Tetragonal Cd4Cu3 from first principles

Cd4Cu3 was built from Au4Cu3 (I4/mmm) by replacing Au by Cd.

Method
PBEsol: plane-wave DFT (our DFT code), gave the structure
PET-MAD-S 1.6: machine-learned potential, relaxed for itself
r2SCAN: meta-GGA DFT (our DFT code), relaxed for itself
optPBE-vdW: plane-wave DFT (VASP), relaxed for itself

Computing times, on virtual CPUs of a shared AMD EPYC server
Method | k-points | One run
PBEsol (our DFT code) | 13×13×13 | 83 s on 1 CPU
optPBE-vdW (VASP) | 13×13×13 | not given
r2SCAN (our DFT code) | 13×13×13 | 74 s on 1 CPU
PET-MAD-S 1.6 | n/a | under 1 s on 1 CPU
One run is the wall time to compute the 7-atom cell from scratch, at fixed geometry with those k-points, plus any analysis of its bands, orbitals and charges, which differs between methods.

PBEsol: This metal's shear constants change too much with the k-mesh or smearing to give. optPBE-vdW is a nonlocal van der Waals functional whose exchange was fitted to molecular dimers. The density of states is a broadened average over interpolated bands, and can be 20% or more from the value at the Fermi level itself.

Structure
The crystal is tetragonal (I4/mmm). Its primitive cell in POSCAR format:
Cd4Cu3
1.0
0 -3.0514 0
-3.0514 0 0
1.5257 -1.5257 -12.1555
Cu Cd
3 4
Direct
0 0 0
0.2747 0.7253 0.4505
0.7253 0.2747 0.5495
0.1574 0.8426 0.6852
0.8426 0.1574 0.3148
0.4318 0.5682 0.1364
0.5682 0.4318 0.8636

Properties
Formation energy (eV/atom): PBEsol gives 0.037, PET-MAD-S 1.6 gives 0.031, r2SCAN gives 0.044, optPBE-vdW gives 0.048
Volume per atom (Å³): PBEsol gives 16.17, PET-MAD-S 1.6 gives 16.52, r2SCAN gives 16.58, optPBE-vdW gives 17.66
Bulk modulus (GPa): PBEsol gives 94, PET-MAD-S 1.6 gives 82, r2SCAN gives 87
Density of states at E_F (states/eV per atom): PBEsol gives 0.26, r2SCAN gives 0.25, optPBE-vdW gives 0.28
Highest phonon at Γ (cm⁻¹): PBEsol gives 202, PET-MAD-S 1.6 gives 197, r2SCAN gives 196

It has no band gap in PBEsol. The hybrid HSE06 in our DFT code has no result, as it relaxes the crystal to another structure.

Stability
At 0 K, PBEsol finds no imaginary vibration at the zone centre, though PET-MAD-S 1.6 finds a vibration that is very soft or unstable. In PBEsol it is unstable against its elements.